Relaxed structures: HfNb3O8

In HfNb3O8, every Hf atom was replaced by Ti or Ru. Each began in the structure of HfNb3O8, and the atoms and the lattice relaxed within its symmetry.

HfNb3O8 (Immm), unstable to distortion according to a learned potential, relaxed in LDA (SIESTA):
{"group": "Immm", "cell": {"a": 6.044, "b": 6.765, "c": 6.846}, "sites": [["Hf", "2a", 0, 0, 0], ["Nb", "2b", 0, 0.5, 0.5], ["Nb", "4f", 0.2436, 0.5, 0], ["O", "4i", 0, 0, 0.3011], ["O", "4j", 0, 0.5, 0.2067], ["O", "8n", 0.2436, 0.2975, 0.5]]}

TiNb3O8 (Immm), unstable to distortion according to a learned potential, relaxed in r2SCAN (VASP):
{"group": "Immm", "cell": {"a": 5.941, "b": 6.728, "c": 6.876}, "sites": [["Nb", "2b", 0, 0.5, 0.5], ["Nb", "4f", 0.227, 0, 0.5], ["O", "4i", 0, 0, 0.2798], ["O", "4j", 0, 0.5, 0.21], ["O", "8n", 0.2441, 0.2033, 0], ["Ti", "2a", 0, 0, 0]]}

TiNb3O8 (Immm), unstable to distortion according to a learned potential, relaxed in PBEsol (VASP):
{"group": "Immm", "cell": {"a": 5.891, "b": 6.754, "c": 6.847}, "sites": [["Nb", "2b", 0, 0.5, 0.5], ["Nb", "4f", 0.2456, 0, 0.5], ["O", "4i", 0, 0, 0.2915], ["O", "4j", 0, 0.5, 0.2065], ["O", "8n", 0.2469, 0.2011, 0], ["Ti", "2a", 0, 0, 0]]}

TiNb3O8 (Immm), unstable to distortion according to a learned potential, relaxed in LDA (SIESTA):
{"group": "Immm", "cell": {"a": 5.871, "b": 6.708, "c": 6.801}, "sites": [["Nb", "2b", 0, 0.5, 0.5], ["Nb", "4f", 0.2453, 0, 0.5], ["O", "4i", 0, 0, 0.2909], ["O", "4j", 0, 0.5, 0.2061], ["O", "8n", 0.2452, 0.2003, 0], ["Ti", "2a", 0, 0, 0]]}

RuNb3O8 (Immm), unstable to distortion according to a learned potential, relaxed in PBEsol (VASP):
{"group": "Immm", "cell": {"a": 5.78, "b": 6.85, "c": 6.868}, "sites": [["Nb", "2b", 0, 0.5, 0.5], ["Nb", "4f", 0.243, 0.5, 0], ["O", "4g", 0, 0.2935, 0], ["O", "4h", 0, 0.2071, 0.5], ["O", "8m", 0.2455, 0.5, 0.2917], ["Ru", "2a", 0, 0, 0]]}

RuNb3O8 (Immm), unstable to distortion according to a learned potential, relaxed in LDA (SIESTA):
{"group": "Immm", "cell": {"a": 5.749, "b": 6.813, "c": 6.833}, "sites": [["Nb", "2b", 0, 0.5, 0.5], ["Nb", "4f", 0.2431, 0.5, 0], ["O", "4g", 0, 0.2922, 0], ["O", "4h", 0, 0.2073, 0.5], ["O", "8m", 0.247, 0.5, 0.292], ["Ru", "2a", 0, 0, 0]]}

RuNb3O8 (Immm), held on the lattice of HfNb3O8, relaxed in r2SCAN (VASP):
{"group": "Immm", "cell": {"a": 6.056, "b": 6.815, "c": 6.965}, "sites": [["Nb", "2b", 0, 0.5, 0.5], ["Nb", "4f", 0.2408, 0, 0.5], ["O", "4i", 0, 0, 0.3009], ["O", "4j", 0, 0.5, 0.2013], ["O", "8n", 0.238, 0.2954, 0.5], ["Ru", "2a", 0, 0, 0]]}

RuNb3O8 (Immm), held on the lattice of HfNb3O8, relaxed in PBEsol (VASP):
{"group": "Immm", "cell": {"a": 6.055, "b": 6.807, "c": 6.901}, "sites": [["Nb", "2b", 0, 0.5, 0.5], ["Nb", "4f", 0.2398, 0, 0.5], ["O", "4i", 0, 0, 0.2982], ["O", "4j", 0, 0.5, 0.2008], ["O", "8n", 0.2416, 0.296, 0.5], ["Ru", "2a", 0, 0, 0]]}

RuNb3O8 (Immm), held on the lattice of HfNb3O8, relaxed in LDA (SIESTA):
{"group": "Immm", "cell": {"a": 6.042, "b": 6.765, "c": 6.847}, "sites": [["Nb", "2b", 0, 0.5, 0.5], ["Nb", "4f", 0.2397, 0, 0.5], ["O", "4i", 0, 0, 0.297], ["O", "4j", 0, 0.5, 0.2005], ["O", "8n", 0.2434, 0.2968, 0.5], ["Ru", "2a", 0, 0, 0]]}
